Relaxed structures: Mn2ZrSnO6

In Mn2ZrSnO6, every Zr atom was replaced by Ti or Hf. Each began in the structure of Mn2ZrSnO6, and the atoms and the lattice relaxed within its symmetry.

Mn2ZrSnO6 (R3), spin-polarized, relaxed in PBE (VASP):
{"group": "R3", "cell": {"a": 5.413, "c": 14.465}, "sites": [["Mn", "3a", 0, 0, 0.4884], ["Mn", "3a", 0, 0, 0.9831], ["O", "9b", 0.0412, 0.6867, 0.7718], ["O", "9b", 0.0417, 0.3531, 0.2703], ["Sn", "3a", 0, 0, 0.2004], ["Zr", "3a", 0, 0, 0.7031]]}

Mn2TiSnO6 (R3), spin-polarized, relaxed in PBE (VASP):
{"group": "R3", "cell": {"a": 5.31, "c": 14.072}, "sites": [["Mn", "3a", 0, 0, 0.017], ["Mn", "3a", 0, 0, 0.5106], ["O", "9b", 0.0048, 0.6305, 0.5638], ["O", "9b", 0.022, 0.3042, 0.3952], ["Sn", "3a", 0, 0, 0.7981], ["Ti", "3a", 0, 0, 0.2958]]}

Mn2TiSnO6 (R3), held on the lattice of Mn2ZrSnO6, spin-polarized, relaxed in PBE (VASP):
{"group": "R3", "cell": {"a": 5.413, "c": 14.466}, "sites": [["Mn", "3a", 0, 0, 0.4939], ["Mn", "3a", 0, 0, 0.982], ["O", "9b", 0.0444, 0.7094, 0.7689], ["O", "9b", 0.0509, 0.3613, 0.2699], ["Sn", "3a", 0, 0, 0.2019], ["Ti", "3a", 0, 0, 0.7071]]}
